Relaxed structures: InAl2GaO6

In InAl2GaO6, every O atom was replaced by S or Se. Each began in the structure of InAl2GaO6, and the atoms and the lattice relaxed within its symmetry.

InAl2GaS6 (R3), relaxed in LDA (VASP):
{"group": "R3", "cell": {"a": 6.145, "c": 16.548}, "sites": [["Al", "3a", 0, 0, 0.3511], ["Al", "3a", 0, 0, 0.8465], ["Ga", "3a", 0, 0, 0.1468], ["In", "3a", 0, 0, 0.6403], ["S", "9b", 0.0289, 0.3512, 0.421], ["S", "9b", 0.0547, 0.6963, 0.9174]]}

InAl2GaSe6 (R3), relaxed in LDA (VASP):
{"group": "R3", "cell": {"a": 6.495, "c": 17.488}, "sites": [["Al", "3a", 0, 0, 0.3515], ["Al", "3a", 0, 0, 0.8467], ["Ga", "3a", 0, 0, 0.1477], ["In", "3a", 0, 0, 0.6415], ["Se", "9b", 0.0291, 0.3536, 0.4203], ["Se", "9b", 0.0528, 0.6933, 0.9172]]}
